Relaxed structures: HfZrTiN3

In HfZrTiN3, one Hf atom in 4 was replaced by V, Mo or Sn. All runs used one cell of 24 atoms, in which the atoms and the lattice relaxed.

V substituting for Hf in HfZrTiN3 (P3m1), 1 in 4, spin-polarized, relaxed in PBEsol:
{"group": "P3m1", "cell": {"a": 6.23, "c": 7.606}, "sites": [["Hf", "3d", 0.0002, 0.5001, 0.0091], ["N", "1a", 0, 0, 0.4847], ["N", "1b", "1/3", "2/3", 0.8398], ["N", "1c", "2/3", "1/3", 0.176], ["N", "3d", 0.0005, 0.5003, 0.4836], ["N", "3d", 0.164, 0.328, 0.1731], ["N", "3d", 0.3316, 0.1658, 0.842], ["Ti", "1b", "1/3", "2/3", 0.3399], ["Ti", "3d", 0.3237, 0.1619, 0.3301], ["V", "1a", 0, 0, 0.0054], ["Zr", "1c", "2/3", "1/3", 0.6554], ["Zr", "3d", 0.1652, 0.3304, 0.6616]]}

Mo substituting for Hf in HfZrTiN3 (P3m1), 1 in 4, relaxed in PBEsol:
{"group": "P3m1", "cell": {"a": 6.245, "c": 7.622}, "sites": [["Hf", "3d", 0.0001, 0.5001, 0.0092], ["Mo", "1a", 0, 0, 0.0055], ["N", "1a", 0, 0, 0.4845], ["N", "1b", "1/3", "2/3", 0.8401], ["N", "1c", "2/3", "1/3", 0.1752], ["N", "3d", 0.0005, 0.5003, 0.4844], ["N", "3d", 0.1682, 0.3363, 0.1769], ["N", "3d", 0.3398, 0.1699, 0.8385], ["Ti", "1b", "1/3", "2/3", 0.3427], ["Ti", "3d", 0.3217, 0.1609, 0.3284], ["Zr", "1c", "2/3", "1/3", 0.6527], ["Zr", "3d", 0.1648, 0.3296, 0.6624]]}

Sn substituting for Hf in HfZrTiN3 (P3m1), 1 in 4, relaxed in PBEsol:
{"group": "P3m1", "cell": {"a": 6.314, "c": 7.669}, "sites": [["Hf", "3d", 0.0006, 0.5003, 0.008], ["N", "1a", 0, 0, 0.4842], ["N", "1b", "1/3", "2/3", 0.8413], ["N", "1c", "2/3", "1/3", 0.1733], ["N", "3d", 0.0004, 0.5002, 0.4833], ["N", "3d", 0.1672, 0.3344, 0.1751], ["N", "3d", 0.3336, 0.1668, 0.8378], ["Sn", "1a", 0, 0, 0.0102], ["Ti", "1b", "1/3", "2/3", 0.3466], ["Ti", "3d", 0.344, 0.172, 0.3384], ["Zr", "1c", "2/3", "1/3", 0.6499], ["Zr", "3d", 0.1689, 0.3378, 0.6556]]}
